Crystal record: Cd3VRhO6 (P-1)

The starting structure is that of Ca3CoRhO6 (P-1), with Co replaced by V, and Ca replaced by Cd.

VASP relaxed the atoms and the lattice in PBE+U, with PBE PAW potentials (O, V_pv, Rh_pv, Cd), a 520 eV cutoff, Gaussian smearing of 0.05 eV, U = 3.25 eV on V d and 4×3×5 k-points along the computed cell's own vectors. r2SCAN was run once at that geometry, with no U, from the same starting spins. The spins are collinear and spin–orbit coupling is left out, so no moment has an orbital part. An atom's moment is the part within a sphere round it, so the atoms' moments needn't add up to the cell's. In a test, such moments on V to Ni lay typically 0.2 to 0.4 μB from measured ordered moments. In a test, a search of spin orders like the one below ended with antiparallel spins for three in four known antiferromagnets, and with parallel ones for seven in eight ferromagnets.

Computing times, on virtual CPUs of a shared Intel Xeon server
Method | k-points | Work | Runs | Total CPU time
PBE+U (VASP) | 4×3×5 | 1 cell of 22 atoms, relaxed | 6 | 6.7 h
r2SCAN (VASP) | 4×3×5 | 1 cell of 22 atoms, fixed geometry | 1 | 1.9 h
A total includes any relaxation, mostly from another method's geometry, and further runs for band edges, spin states, other properties or references, whose cells and meshes can differ.

The atoms moved far, or the cell changed much in shape, as it relaxed. So its bonds may not be those of the starting structure. In a metal, r2SCAN tends to overstate moments. The PBE+U formation energy is against the pure elements, each relaxed by the same method but with no U on V. It includes the fitted corrections of Wang et al. (2021) that the Materials Project uses: −0.687 eV for each O and −1.700 eV for each V. In a test on known compounds, such values lay typically 0.05 eV per atom from measured enthalpies, and over 0.18 in one case of ten. It doesn't show whether the crystal is stable against other compounds.

The crystal is triclinic, P-1 (No. 2), with a = 5.655 Å, b = 7.223 Å, c = 8.190 Å, α = 80.1°, β = 70.3°, γ = 67.3°. These and the sites are of the conventional cell, and the computed one has 22 atoms.

Element | Site | Position | Spin moment in PBE+U (μB) | Spin moment in r2SCAN (μB)
O | 2i | 0.0908, 0.6346, 0.6171 | −0.01 | −0.01
O | 2i | 0.4733, 0.2219, 0.4999 | −0.01 | 0.00
O | 2i | 0.4577, 0.5310, 0.2567 | −0.01 | −0.01
O | 2i | 0.0220, 0.9700, 0.2526 | −0.01 | −0.01
O | 2i | 0.5922, 0.1098, 0.1264 | −0.01 | −0.01
O | 2i | 0.0385, 0.7030, 0.0063 | −0.01 | 0.00
V | 2i | 0.7354, 0.2509, 0.2499 | 1.91 | 1.84
Rh | 1h | 1/2, 1/2, 1/2 | −0.02 | −0.01
Rh | 1a | 0, 0, 0 | −0.02 | 0.00
Cd | 2i | 0.0062, 0.6524, 0.3148 | 0.01 | 0.01
Cd | 2i | 0.2822, 0.0468, 0.3708 | 0.01 | 0.01
Cd | 2i | 0.6441, 0.6965, 0.0383 | 0.01 | 0.01

Property | Method and value
Net spin moment of the 22-atom cell | PBE+U gives 4.00 μB, r2SCAN gives 3.97 μB
Formation energy | PBE+U gives −1.531 eV/atom
Volume | PBE+U gives 13.19 Å³ per atom

In PBE+U the state given has parallel spins, and no gap or one of under 0.1 eV. Its spins started with sizes of 3 μB on V and 1 μB on Rh. The crystal was first relaxed from a start with parallel spins, and one other pattern of signs was then tried at that geometry. The first state is the one given. The other had antiparallel spins that cancel, and lay within 1 meV per atom of V of it, above or below. So small a difference leaves the true order open. The relaxation kept the symmetry of the atoms and their starting spins. Any distortions of under 0.02 Å were then averaged out.